Relaxed structures: InAl6

Films of InAl6 with (100) faces were cut to different thicknesses. Each has the bulk's composition, and bare surfaces. Indices refer to the conventional cell of the ordered crystal (C2/m). On the cubic axes of the simpler crystal in which Al and In aren't told apart, (100) is of the type {221}. The in-plane lattice was held at the bulk's, and all atoms relaxed.

The (100) surface of InAl6 (C2/m), 4.7 Å film, relaxed in PBEsol (GPAW):
7
Lattice="8.9387 0 0 0 2.9241 0 0 0 17.1214" pbc="T T F"
Al 2.996 0 6.55
Al 0.765 1.462 7.199
Al 7.469 0 7.88
In 4.852 1.462 8.561
Al 2.236 0 9.241
Al 0.001 1.462 9.922
Al 6.709 0 10.572

The (100) surface of InAl6 (C2/m), 9.4 Å film, relaxed in PBEsol (GPAW):
14
Lattice="8.9387 0 0 0 2.9241 0 0 0 21.8413" pbc="T T F"
Al 2.576 0 6.265
Al 0.451 1.462 7.361
In 4.623 1.462 7.919
Al 7.175 0 8.258
Al 2.168 0 9.112
Al 8.694 1.462 10.075
Al 3.832 1.462 10.882
Al 6.256 0 10.96
Al 1.394 0 11.767
Al 7.92 1.462 12.729
Al 2.913 1.462 13.583
In 5.465 0 13.922
Al 0.699 0 14.481
Al 7.512 1.462 15.576

The (100) surface of InAl6 (C2/m), 14.2 Å film, relaxed in PBEsol (GPAW):
21
Lattice="8.9387 0 0 0 2.9241 0 0 0 26.5611" pbc="T T F"
Al 2.795 0 6.55
Al 0.613 1.462 7.3
Al 7.361 0 7.969
In 4.836 1.462 8.102
Al 2.126 0 9.25
Al 8.703 1.462 9.999
Al 6.26 0 10.559
Al 3.735 1.462 11.043
Al 1.31 0 11.954
Al 7.81 1.462 12.609
In 5.236 0 13.281
Al 2.661 1.462 13.952
Al 0.222 0 14.607
Al 6.736 1.462 15.518
Al 4.211 0 16.002
Al 1.768 1.462 16.562
Al 8.345 0 17.311
In 5.635 1.462 18.459
Al 3.11 0 18.592
Al 0.92 1.462 19.262
Al 7.676 0 20.011
